Crystal record: Hf2Zr2S7Te (Cm)

The starting structure is that of HfS2 (P-3m1), with 1/2 of the Hf replaced by Zr and 1/8 of the S replaced by Te in one ordered arrangement.

How was it computed?
We optimised the atoms and lattice with plane-wave r2SCAN+D3(BJ) in VASP, keeping the symmetry. We then ran SCAN+rVV10 (VASP) on the result. For comparison we relaxed it with rev-vdW-DF2 (VASP).

Computing times, on virtual CPUs of a shared Intel Xeon server
Method | k-points | One run
r2SCAN+D3(BJ) (VASP) | 9×6×9 | not given
r2SCAN+D3(BJ) (GPAW) | 9×6×9 | 58 min on 8 CPUs
rev-vdW-DF2 (VASP) | 9×6×9 | not given
SCAN+rVV10 (VASP) | 9×6×9 | not given
One run is the wall time to compute the 12-atom cell from scratch, at fixed geometry with those k-points, plus any analysis of its bands, orbitals and charges, which differs between methods.

Spin-orbit coupling is left out of the properties listed below, though the crystal holds Te. The formation energy's elemental references include the S8 molecule. SCAN+rVV10 is the meta-GGA SCAN with nonlocal correlation for dispersion forces. SCAN+rVV10 typically makes a semiconductor's gap 0.8 eV too narrow. The density of states is a broadened average over interpolated bands, and can be 20% or more from the value at the Fermi level itself.

Where are the atoms?
The crystal is monoclinic (Cm). Its primitive cell in extended XYZ format, in Å:
12
Lattice="0 3.6832 0 -1.6158 0 6.164 12.5634 -1.8416 -0.0443" pbc="T T T"
S 3.872 0 3.224
S 1.282 1.842 1.377
S 4.68 1.842 0.09
S 0.427 0 4.538
S 10.819 1.842 1.672
S 6.091 0 5.96
S 6.886 1.842 2.906
Zr -0.623 1.842 3.093
Zr 5.779 0 1.501
Te 9.551 0 4.647
Hf 0.185 0 0.084
Hf 4.981 1.842 4.59

What does the calculation predict?
Method | Band gap (eV) | Formation energy (eV/atom) | Volume per atom (Å³) | Density of states within 0.4 eV of E_F (states/eV per atom)
r2SCAN+D3(BJ) | 0.02 | −1.762 | 23.75 | n/a
rev-vdW-DF2 | 0.00 | −1.603 | 23.39 | 0.18
SCAN+rVV10 | 0.00 | n/a | n/a | 0.15

The r2SCAN+D3(BJ) gap is so narrow that the bands may be crossed or inverted.